Relaxed structures: Y8ON

Biaxial strain was applied to Y8ON in the (010) plane. Positive strain is tensile. Indices refer to the conventional cell of the ordered crystal (C2). The atoms and the rest of the lattice relaxed, so that the only stress is the imposed one.

Y8ON (C2), relaxed in r2SCAN (VASP):
{"group": "C2", "cell": {"a": 11.717, "b": 5.36, "c": 10.538, "beta": 116.86}, "sites": [["N", "2b", 0, 0.2643, 0.5], ["O", "2a", 0, 0.7384, 0], ["Y", "4c", 0.1164, 0.0229, 0.4358], ["Y", "4c", 0.1199, 0.9821, 0.9416], ["Y", "4c", 0.1204, 0.5004, 0.1794], ["Y", "4c", 0.1232, 0.4932, 0.6828]]}

Y8ON (C2), relaxed in PBEsol (GPAW):
{"group": "C2", "cell": {"a": 11.548, "b": 5.213, "c": 10.284, "beta": 116.51}, "sites": [["N", "2b", 0, 0.2592, 0.5], ["O", "2a", 0, 0.7444, 0], ["Y", "4c", 0.1179, 0.0134, 0.4359], ["Y", "4c", 0.1204, 0.5011, 0.181], ["Y", "4c", 0.1208, 0.9901, 0.9404], ["Y", "4c", 0.1232, 0.4936, 0.6846]]}

Y8ON (C2), -1.5% biaxial strain in the (010) plane, relaxed in r2SCAN (VASP):
{"group": "C2", "cell": {"a": 11.543, "b": 5.442, "c": 10.379, "beta": 116.84}, "sites": [["N", "2b", 0, 0.2653, 0.5], ["O", "2a", 0, 0.7376, 0], ["Y", "4c", 0.1163, 0.0216, 0.4356], ["Y", "4c", 0.12, 0.9823, 0.9415], ["Y", "4c", 0.1209, 0.4997, 0.1802], ["Y", "4c", 0.1239, 0.4949, 0.6832]]}

Y8ON (C2), -1.5% biaxial strain in the (010) plane, relaxed in PBEsol (GPAW):
{"group": "C2", "cell": {"a": 11.369, "b": 5.297, "c": 10.137, "beta": 116.54}, "sites": [["N", "2b", 0, 0.2604, 0.5], ["O", "2a", 0, 0.7437, 0], ["Y", "4c", 0.118, 0.0121, 0.436], ["Y", "4c", 0.1208, 0.9905, 0.9401], ["Y", "4c", 0.1209, 0.5001, 0.1816], ["Y", "4c", 0.1237, 0.4951, 0.685]]}

Y8ON (C2), +1.5% biaxial strain in the (010) plane, relaxed in r2SCAN (VASP):
{"group": "C2", "cell": {"a": 11.894, "b": 5.269, "c": 10.695, "beta": 116.84}, "sites": [["N", "2a", 0, 0.2624, 0], ["O", "2b", 0, 0.7395, 0.5], ["Y", "4c", 0.1166, 0.0242, 0.9359], ["Y", "4c", 0.1197, 0.5015, 0.6787], ["Y", "4c", 0.1199, 0.9821, 0.4419], ["Y", "4c", 0.1226, 0.4914, 0.1824]]}

Y8ON (C2), +1.5% biaxial strain in the (010) plane, relaxed in PBEsol (GPAW):
{"group": "C2", "cell": {"a": 11.715, "b": 5.124, "c": 10.446, "beta": 116.54}, "sites": [["N", "2a", 0, 0.2579, 0], ["O", "2b", 0, 0.7449, 0.5], ["Y", "4c", 0.118, 0.0148, 0.9358], ["Y", "4c", 0.1199, 0.502, 0.6805], ["Y", "4c", 0.1207, 0.9898, 0.4407], ["Y", "4c", 0.1226, 0.492, 0.1843]]}

Y8ON (C2), +3% biaxial strain in the (010) plane, relaxed in r2SCAN (VASP):
{"group": "C2", "cell": {"a": 12.07, "b": 5.168, "c": 10.853, "beta": 116.84}, "sites": [["N", "2b", 0, 0.2607, 0.5], ["O", "2a", 0, 0.7404, 0], ["Y", "4c", 0.1168, 0.0256, 0.4359], ["Y", "4c", 0.1191, 0.5024, 0.1783], ["Y", "4c", 0.1199, 0.982, 0.9421], ["Y", "4c", 0.1222, 0.4894, 0.6822]]}

Y8ON (C2), +3% biaxial strain in the (010) plane, relaxed in PBEsol (GPAW):
{"group": "C2", "cell": {"a": 11.888, "b": 5.028, "c": 10.601, "beta": 116.54}, "sites": [["N", "2a", 0, 0.2553, 0], ["O", "2b", 0, 0.7461, 0.5], ["Y", "4c", 0.1181, 0.0159, 0.9356], ["Y", "4c", 0.1192, 0.5032, 0.6801], ["Y", "4c", 0.1208, 0.99, 0.4412], ["Y", "4c", 0.1221, 0.4902, 0.1838]]}

Y8ON (C2), +3% biaxial strain in the (010) plane, other dimensions held, relaxed in r2SCAN (VASP):
{"group": "C2", "cell": {"a": 12.07, "b": 5.359, "c": 10.853, "beta": 116.84}, "sites": [["N", "2a", 0, 0.2626, 0], ["O", "2b", 0, 0.7388, 0.5], ["Y", "4c", 0.1153, 0.0277, 0.9364], ["Y", "4c", 0.1186, 0.5022, 0.6767], ["Y", "4c", 0.1187, 0.9799, 0.4424], ["Y", "4c", 0.1212, 0.4895, 0.1805]]}

Y8ON (C2), +3% biaxial strain in the (010) plane, other dimensions held, relaxed in PBEsol (GPAW):
{"group": "C2", "cell": {"a": 11.888, "b": 5.213, "c": 10.601, "beta": 116.54}, "sites": [["N", "2a", 0, 0.2583, 0], ["O", "2b", 0, 0.7441, 0.5], ["Y", "4c", 0.1167, 0.0188, 0.9361], ["Y", "4c", 0.1188, 0.5031, 0.6786], ["Y", "4c", 0.1195, 0.9872, 0.4412], ["Y", "4c", 0.1213, 0.4898, 0.1825]]}
